Relaxed structures: HfZr3N4

The amount of P in HfZr3N4 was varied, by putting it in place of one N atom (next to 2 Hf and 4 Zr) in cells of 32, 16 and 8 atoms. In each cell the atoms and the lattice relaxed.

HfZr3N4 (Cmmm), relaxed in SCAN (VASP):
{"group": "Cmmm", "cell": {"a": 6.457, "b": 9.125, "c": 3.222}, "sites": [["Hf", "2a", 0, 0, 0], ["N", "4h", 0.2408, 0, 0.5], ["N", "4i", 0, 0.245, 0], ["Zr", "2b", 0, 0.5, 0], ["Zr", "4f", 0.25, 0.25, 0.5]]}

P substituting for N (next to 2 Hf and 4 Zr) in HfZr3N4 (Cmmm), 6.25% P, relaxed in r2SCAN (VASP):
{"group": "Imm2", "cell": {"a": 9.239, "b": 13.045, "c": 6.542}, "sites": [["Hf", "4d", 0, 0.125, 0.9979], ["Hf", "4d", 0, 0.3684, 0.0156], ["N", "2a", 0, 0, 0.237], ["N", "2a", 0, 0, 0.7602], ["N", "2b", 0, 0.5, 0.2438], ["N", "4d", 0, 0.2429, 0.2399], ["N", "4d", 0, 0.2472, 0.7598], ["N", "8e", 0.2433, 0.1253, 0.9976], ["N", "8e", 0.2471, 0.3734, 0.0037], ["P", "2b", 0, 0.5, 0.7494], ["Zr", "4c", 0.2354, 0, 0.255], ["Zr", "4c", 0.2467, 0.5, 0.2503], ["Zr", "4d", 0, 0.1239, 0.5002], ["Zr", "4d", 0, 0.3658, 0.4854], ["Zr", "8e", 0.2478, 0.2512, 0.749]]}

P substituting for N (next to 2 Hf and 4 Zr) in HfZr3N4 (Cmmm), 6.25% P, relaxed in PBEsol (VASP):
{"group": "Imm2", "cell": {"a": 9.176, "b": 12.96, "c": 6.494}, "sites": [["Hf", "4d", 0, 0.1248, 0.9978], ["Hf", "4d", 0, 0.3677, 0.0153], ["N", "2a", 0, 0, 0.2403], ["N", "2a", 0, 0, 0.7578], ["N", "2b", 0, 0.5, 0.2448], ["N", "4d", 0, 0.2429, 0.2421], ["N", "4d", 0, 0.2475, 0.7576], ["N", "8e", 0.2448, 0.1254, 0.9976], ["N", "8e", 0.2478, 0.3738, 0.0034], ["P", "2b", 0, 0.5, 0.7497], ["Zr", "4c", 0.2355, 0, 0.2529], ["Zr", "4c", 0.2472, 0.5, 0.2501], ["Zr", "4d", 0, 0.1241, 0.5009], ["Zr", "4d", 0, 0.366, 0.4855], ["Zr", "8e", 0.248, 0.2514, 0.7497]]}

P substituting for N (next to 2 Hf and 4 Zr) in HfZr3N4 (Cmmm), 12.5% P, relaxed in r2SCAN (VASP):
16
Lattice="0 6.6007 0 3.3094 3.3004 4.6725 3.3094 -3.3004 -4.6725" pbc="T T T"
N 3.298 0.008 -2.387
N 3.298 3.292 -2.387
Zr 1.658 -1.65 -2.335
Zr 4.933 4.951 -2.19
P 1.674 1.65 0
N 5.016 1.65 0
Zr 3.407 3.438 0
Hf 6.525 3.376 0
N 1.567 4.951 0
N 5.076 4.951 0
Zr 3.407 6.463 0
Hf 6.525 6.525 0
Zr 4.933 4.951 2.19
Zr 1.658 4.951 2.335
N 3.298 3.292 2.387
N 3.298 6.609 2.387

P substituting for N (next to 2 Hf and 4 Zr) in HfZr3N4 (Cmmm), 12.5% P, relaxed in PBEsol (VASP):
16
Lattice="0 6.5558 0 3.2819 3.2779 4.6391 3.2819 -3.2779 -4.6391" pbc="T T T"
N 3.275 0.003 -2.356
N 3.275 3.275 -2.356
Zr 4.922 1.639 -2.32
Zr 4.907 4.917 -2.186
P 1.649 1.639 0
N 4.963 1.639 0
Zr 3.376 3.39 0
Hf 6.472 3.358 0
N 1.581 4.917 0
N 4.992 4.917 0
Zr 3.376 6.444 0
Hf 6.472 6.475 0
Zr 4.907 4.917 2.186
Zr 4.922 1.639 2.32
N 3.275 3.275 2.356
N 3.275 6.559 2.356

P substituting for N (next to 2 Hf and 4 Zr) in HfZr3N4 (Cmmm), 25% P, relaxed in r2SCAN (VASP):
8
Lattice="0 3.3393 0 3.3931 0 4.7765 3.3931 0 -4.7765" pbc="T T T"
N 3.379 0 -2.433
Zr 5.077 1.67 -2.256
Zr 3.591 0 0
Hf 6.59 0 0
P 1.685 1.67 0
N 5.152 1.67 0
Zr 5.077 1.67 2.256
N 3.379 0 2.433

P substituting for N (next to 2 Hf and 4 Zr) in HfZr3N4 (Cmmm), 25% P, relaxed in PBEsol (VASP):
8
Lattice="0 3.3112 0 3.3719 0 4.7408 3.3719 0 -4.7408" pbc="T T T"
N 3.361 0 -2.406
Zr 5.048 1.656 -2.24
Zr 3.568 0 0
Hf 6.548 0 0
P 1.677 1.656 0
N 5.109 1.656 0
Zr 5.048 1.656 2.24
N 3.361 0 2.406

P substituting for N (next to 2 Hf and 4 Zr) in HfZr3N4 (Cmmm), 25% P, relaxed in SCAN (VASP):
8
Lattice="0 3.3319 0 3.386 0 4.771 3.386 0 -4.771" pbc="T T T"
N 3.373 0 -2.428
Zr 5.07 1.666 -2.252
Zr 3.586 0 0
Hf 6.57 0 0
P 1.675 1.666 0
N 5.142 1.666 0
Zr 5.07 1.666 2.252
N 3.373 0 2.428
